Bi4Sb4S6Te3Se3 (Pm)

Bi4Sb4S6Te3Se3 was modelled from Bi2Sb2S3Se3 (R3m; itself made from Bi2Sb2Se3Te3 by substitution) by replacing 50% of the Se by Te in an ordered pattern.

VASP relaxed the cell in PBE+D3(BJ), with PBE PAW potentials (S, Se, Sb, Te, Bi_d), a 450 eV cutoff, Gaussian smearing of 0.02 eV. That geometry also served for the hybrid HSE06@PBE (GPAW).

Computing times, on virtual CPUs of a shared server
Method | k-points | One run
PBE+D3(BJ) (VASP) | 5×3×1 | not given
r2SCAN (GPAW) | 5×3×1 | 30 min on 8 CPUs
HSE06@PBE (GPAW) | 3×2×1 | 3.2 min on 6 CPUs
One run is the wall time to compute the 20-atom cell from scratch, at fixed geometry with those k-points, plus any analysis of its bands, orbitals and charges, which differs between methods.

Spin-orbit coupling is left out of the properties listed below, though the crystal holds Bi and Te. The formation energy's elemental references include the S8 molecule.

The crystal is monoclinic (Pm). Its primitive cell in POSCAR format:
Bi4Sb4S6Te3Se3
1.0
4.0735 0 0
0 7.0407 -0.0044
0 -2.3582 18.9858
S Te Se Sb Bi
6 3 3 4 4
Direct
0 0.6013 0.8108
0.5 0.1094 0.8168
0.5 0.8905 0.1699
0 0.3875 0.1742
0.5 0.3971 0.6861
0 0.8911 0.683
0 0.9974 0.9983
0.5 0.0026 0.5121
0.5 0.5984 0.2995
0.5 0.5009 0.9994
0 0.5038 0.5142
0 0.1132 0.3213
0.5 0.2021 0.1029
0 0.6933 0.099
0 0.2095 0.6154
0.5 0.697 0.6149
0.5 0.3108 0.4076
0 0.7983 0.3981
0 0.305 0.8908
0.5 0.7909 0.8856

Property | Method and value
Band gap (eV) | PBE+D3(BJ) gives 0.24, HSE06@PBE gives 0.55
Formation energy (eV/atom) | PBE+D3(BJ) gives −0.281
Volume per atom (Å³) | PBE+D3(BJ) gives 27.22

The PBE+D3(BJ) gap is so narrow that the bands may be crossed or inverted.

At 0 K, the machine-learned potential SevenNet-0+D3(BJ) finds a vibration that is very soft or unstable. Its PBE+D3(BJ) energy of mixing from Bi2Sb2S3Se3 and Bi2Sb2S3Te3 in the Cm structure is +11 meV/atom.